Mo3Ru5 (Pm)

The starting structure is that of Ru (Fm-3m), with 3/8 of the Ru replaced by Mo in one ordered arrangement.

How was it computed?
VASP relaxed the cell in PBEsol, with PBE PAW potentials (Mo_sv, Ru_pv), a 450 eV cutoff, Gaussian smearing of 0.1 eV. A copy was also relaxed with the machine-learned potential PET-OMAD-S.

Computing times, on virtual CPUs of a shared server
Method | k-points | One run
PBEsol (VASP) | 8×13×4 | not given
r2SCAN (Quantum ESPRESSO) | 8×13×4 | 10 min on 16 CPUs
PET-OMAD-S | n/a | under 1 s on 1 CPU
One run is the wall time to compute the 8-atom cell from scratch, at fixed geometry with those k-points, plus any analysis of its bands, orbitals and charges, which differs between methods.

The density of states is a broadened average over interpolated bands, and can be 20% or more from the value at the Fermi level itself.

Where are the atoms?
{"space_group": "Pm (No. 6)", "abc_angstrom": [4.684, 2.714, 9.072], "angles": [90, 100.35, 90], "sites": [["Mo", "1a", 0.0027, 0, 0.0105], ["Mo", "1b", 0.7501, 0.5, 0.7376], ["Mo", "1b", 0.4939, 0.5, 0.0047], ["Ru", "1a", 0.4969, 0, 0.5], ["Ru", "1b", 0.256, 0.5, 0.2497], ["Ru", "1a", 0.2477, 0, 0.7413], ["Ru", "1b", 0.0034, 0.5, 0.5032], ["Ru", "1a", 0.7494, 0, 0.253]]}

What does the calculation predict?
Formation energy (eV/atom): PBEsol gives 0.144, PET-OMAD-S gives 0.145
Volume per atom (Å³): PBEsol gives 14.18, PET-OMAD-S gives 14.15
Bulk modulus (GPa): PET-OMAD-S gives 287
Density of states within 0.4 eV of E_F (states/eV per atom): PBEsol gives 1.01

It has no band gap in PBEsol, and the states at the Fermi level are mainly Ru d and Mo d.

What is known of its stability?
At 0 K, PET-OMAD-S finds no imaginary vibration in a supercell of 64 atoms. In PBEsol it is unstable against its elements.